Relaxed structures: HfSn2SiO8

In HfSn2SiO8, every Hf atom was replaced by Ti, Ge or Zr. Each began in the structure of HfSn2SiO8, and the atoms and the lattice relaxed within its symmetry.

GeSn2SiO8 (C2/m), held on the lattice of HfSn2SiO8, relaxed in PBE (VASP):
{"group": "C2/m", "cell": {"a": 9.241, "b": 6.238, "c": 4.733, "beta": 90.52}, "sites": [["Ge", "2c", 0, 0, 0.5], ["O", "4i", 0.1399, 0, 0.1986], ["O", "4i", 0.1461, 0.5, 0.219], ["O", "8j", 0.0904, 0.2658, 0.6758], ["Si", "2d", 0, 0.5, 0.5], ["Sn", "4e", 0.25, 0.25, 0]]}
